Computed properties of Cs3RbPb4Br12 (Pm)

This crystal was modelled from CsPbBr3 (Pnma) by replacing 25% of the Cs by Rb in an ordered pattern.

How was it computed?
Structure relaxed by r2SCAN in our DFT code. Also run on that structure: the hybrid HSE06 (our DFT code). Relaxed separately: PBEsol (our DFT code).

Computing times, on virtual CPUs of a shared AMD EPYC server
Method | k-points | One run
r2SCAN (our DFT code) | 2×5×1 | 85 s on 2 CPUs
PBEsol (our DFT code) | 2×5×1 | 84 s on 1 CPU
r2SCAN+rVV10 (VASP) | 2×5×1 | not given
r2SCAN-L (VASP) | 2×5×1 | not given
HSE06 (our DFT code) | 1×3×1 | 52 s on 2 CPUs
One run is the wall time to compute the 20-atom cell from scratch, at fixed geometry with those k-points, plus any analysis of its bands, orbitals and charges, which differs between methods.

Spin-orbit coupling is left out of the properties listed below, though the crystal holds Pb. The formation energy's elemental references include the Br2 molecule.

Where are the atoms?
The crystal is monoclinic (Pm). Its primitive cell in fractional coordinates:
a, b, c = 9.791, 4.602, 16.817 Å; α, β, γ = 90°, 90.01°, 90°
Br 0.6975 0.25 0.2914
Br 0.3139 0.75 0.7109
Br 0.7914 0.75 0.782
Br 0.1971 0.25 0.211
Br 0.8351 0.25 0.9975
Br 0.1625 0.75 0.9975
Br 0.6652 0.75 0.5098
Br 0.3428 0.25 0.5003
Br 0.9772 0.25 0.6143
Br 0.0264 0.75 0.3894
Br 0.5279 0.75 0.1118
Br 0.4692 0.25 0.8846
Rb 0.5847 0.25 0.6729
Cs 0.4121 0.75 0.3289
Cs 0.9097 0.75 0.1714
Cs 0.0861 0.25 0.8257
Pb 0.8348 0.25 0.4425
Pb 0.1699 0.75 0.5627
Pb 0.661 0.75 0.9344
Pb 0.3354 0.25 0.0609

What is known of its stability?
At 0 K, r2SCAN finds a vibration that is very soft or unstable.

What does the calculation predict?
Band gap (eV): r2SCAN gives 3.26, HSE06 gives 3.70, PBEsol gives 2.73
Formation energy (eV/atom): r2SCAN gives −1.607, PBEsol gives −1.421
Volume per atom (Å³): r2SCAN gives 37.88, PBEsol gives 36.20
Bulk modulus (GPa): PBEsol gives 15

In r2SCAN the gap is indirect; the valence edge is mainly Br p; the conduction edge is mainly Pb p.